Relaxed structures: HfGeO4

One point defect at a time was put into HfGeO4: Ge vacancy; Hf vacancy; O interstitial. The perfect cell has 24 atoms. Its lattice was held, and the atoms relaxed.

A neutral Hf vacancy in HfGeO4 (I41/a), 24-atom cell, relaxed in PBE (VASP):
23
Lattice="-2.4442 2.4442 5.2962 2.4442 -2.4442 5.2962 4.8885 4.8885 0" pbc="T T T"
Hf 2.444 2.444 0.041
O 1.405 1.632 1.853
O 3.484 3.256 1.853
O -1.052 1.258 3.529
O 5.94 3.631 3.529
O 3.742 1.187 3.724
O 1.147 3.702 3.724
O 2.354 1.168 4.329
O 2.535 3.72 4.329
Ge 2.444 2.444 5.775
O 4.024 1.71 6.131
O 0.864 3.179 6.131
O -1.347 1.518 6.301
O 6.236 3.37 6.301
O 1.606 1.197 7.1
O 3.282 3.692 7.1
Ge 2.204 -0.408 7.498
Ge 2.684 5.297 7.498
Hf 0.008 2.382 7.903
Hf 4.881 2.506 7.903
O 0.981 1.277 9.711
O 3.907 3.612 9.711
Ge 0 0 10.431

A neutral O interstitial in HfGeO4 (I41/a), 24-atom cell, relaxed in PBE (VASP):
25
Lattice="-2.4442 2.4442 5.2962 2.4442 -2.4442 5.2962 4.8885 4.8885 0" pbc="T T T"
Hf 2.516 2.521 0.033
O 1.456 1.568 1.783
O 3.587 3.3 1.81
Ge 4.912 2.477 2.664
Hf 2.371 4.821 2.67
O -0.889 1.243 3.525
O 0.92 3.692 3.548
O 5.8 3.808 3.469
O 4.089 1.177 3.585
O 1.614 1.113 4.38
O 3.334 3.759 4.42
Ge -2 2.271 4.929
Ge 2.44 2.441 5.245
Hf 0.114 -0.088 5.289
O 5.321 2.818 5.913
O 1.777 -1.531 6.017
O -0.954 1.526 6.124
O 1.173 3.301 6.17
O 3.545 1.435 6.272
O 1.112 0.756 7.066
O 3.738 4.021 7.12
Ge 2.547 0.011 7.82
Hf 0.096 2.439 7.925
O 1.029 1.39 9.621
O 4.125 3.508 9.713
